Computed properties of HgGaS2 (P-6m2)

This crystal was built from InGaSe2 (P-6m2; itself made from InSe by substitution) by replacing Se by S, then replacing In by Tl, then replacing Tl by Hg.

Method
Our DFT code relaxed the cell in PBE+D3(BJ), with our DFT code's soft PAW datasets, plane waves to 420 eV, Gaussian smearing of 0.1 eV. That geometry also served for the hybrid HSE06 (our DFT code). A copy was also relaxed with r2SCAN+D3(BJ)-ATM+SOC (our DFT code).

Computing times, on virtual CPUs of a shared Intel Xeon (Granite Rapids) server
Method | k-points | One run
PBE+D3(BJ) (our DFT code) | 12×12×3 | 2 min on 1 CPU
r2SCAN+D3(BJ)-ATM+SOC (our DFT code) | 12×12×3 | 1.8 min on 8 CPUs
HSE06 (our DFT code) | 7×7×2 | 64 s on 8 CPUs
One run is the wall time to compute the 8-atom cell from scratch, at fixed geometry with those k-points, plus any analysis of its bands, orbitals and charges, which differs between methods.

A machine-learned potential finds that this structure, once disturbed, distorts and gains at least 156 meV per atom. The formation energy's elemental references include the S8 molecule.

Structure
data_HgGaS2
_symmetry_space_group_name_H-M 'P-6m2'
_symmetry_Int_Tables_number 187
_cell_length_a 4.019
_cell_length_b 4.019
_cell_length_c 14.325
_cell_angle_alpha 90
_cell_angle_beta 90
_cell_angle_gamma 120
loop_
_atom_site_label
_atom_site_fract_x
_atom_site_fract_y
_atom_site_fract_z
Ga1 0 0 0.4136
S1 0.6667 0.3333 0.3544
S2 0 0 0.1515
Hg1 0.6667 0.3333 0.1075

Properties
Property | Method and value
Band gap (eV) | PBE+D3(BJ) gives 0.00, HSE06 gives 0.48, r2SCAN+D3(BJ)-ATM+SOC gives 0.00
Formation energy (eV/atom) | PBE+D3(BJ) gives −0.257, r2SCAN+D3(BJ)-ATM+SOC gives −0.335
Volume per atom (Å³) | PBE+D3(BJ) gives 25.05, r2SCAN+D3(BJ)-ATM+SOC gives 25.07
Highest TO phonon at Γ (cm⁻¹) | PBE+D3(BJ) gives 277

It has no band gap in PBE+D3(BJ). Local-orbital LDA in the program SIESTA has no result, as its relaxation didn't settle in 14 steps.

Stability
At 0 K, PBE+D3(BJ) finds a vibration that is very soft or unstable.